Relaxed structures: Na3Cu3P2Se2S6

In Na3Cu3P2Se2S6, every P atom was replaced by As or Sb. Each began in the structure of Na3Cu3P2Se2S6, and the atoms and the lattice relaxed within its symmetry.

Na3Cu3P2Se2S6 (P1), relaxed in PBEsol (VASP):
16
Lattice="6.2401 0.1318 0.0231 0.1903 6.1773 0.003 0.0838 0.0655 8.5544" pbc="T T T"
P 3.203 2.266 0.034
S 2.655 0.237 0.055
Se 5.419 2.416 0.108
Na 6.374 5.762 0.144
S 2.429 3.233 1.706
Cu 0.244 3.002 2.05
Cu 3.254 5.349 2.05
S 5.432 5.068 2.659
S 5.738 1.977 3.845
Na 2.965 2.113 4.21
P 6.247 6.17 4.215
Se 2.213 5.521 4.298
Na 6.203 3.163 6.133
S 5.442 5.768 6.061
Cu 3.256 5.425 6.592
S 2.654 3.23 6.844

Na3Cu3As2Se2S6 (P1), relaxed in PBEsol (VASP):
16
Lattice="6.372 0.131 0.0312 0.1895 6.3841 -0.018 0.0965 0.0395 8.5918" pbc="T T T"
As 3.284 2.278 0.035
S 2.725 0.079 0.101
Se 5.627 2.495 0.062
Na 6.539 6.039 0.114
S 2.442 3.338 1.816
Cu 0.239 3.146 2.011
Cu 3.322 5.417 2.081
S 5.527 5.197 2.544
S 5.844 2.134 3.824
Na 3.077 2.1 4.248
As 6.399 6.396 4.21
Se 2.352 5.701 4.337
Na 6.285 3.408 6.111
S 5.457 6.01 6.166
Cu 3.316 5.468 6.665
S 2.663 3.309 6.778

Na3Cu3Sb2Se2S6 (P1), relaxed in r2SCAN (VASP):
16
Lattice="6.585 0.0767 0.0187 0.135 6.6938 -0.0147 0.0815 0.0474 8.6838" pbc="T T T"
Sb 3.323 2.292 0.035
Na 0.129 6.292 0.015
Se 5.815 2.477 0.14
S 2.876 6.625 0.054
S 2.38 3.5 1.895
Cu 0.126 3.368 2.112
Cu 3.375 5.559 2.091
S 5.651 5.447 2.393
S 5.965 2.288 3.96
Sb 6.585 6.685 4.22
Na 3.202 2.297 4.257
Se 2.498 6.178 4.349
Na 6.544 3.465 6.298
S 5.595 6.011 6.264
S 2.703 3.467 6.739
Cu 3.367 5.65 6.702

Na3Cu3As2Se2S6 (P1), held on the lattice of Na3Cu3P2Se2S6, relaxed in PBEsol (VASP):
16
Lattice="6.2403 0.1318 0.0232 0.1902 6.1776 0.003 0.0838 0.0655 8.5544" pbc="T T T"
Se 5.582 2.357 0.024
Na 0.193 5.544 0.035
As 3.246 2.183 0.055
S 2.842 6.213 0.112
S 2.447 3.188 1.855
Cu 0.259 3.057 1.954
Cu 3.246 5.281 2.125
S 5.43 5.099 2.51
S 5.71 2.179 3.79
As 6.267 6.251 4.194
Na 2.988 2.052 4.298
Se 2.31 5.5 4.351
Na 6.057 3.368 6.078
S 5.32 5.975 6.162
Cu 3.244 5.31 6.658
S 2.54 3.192 6.782
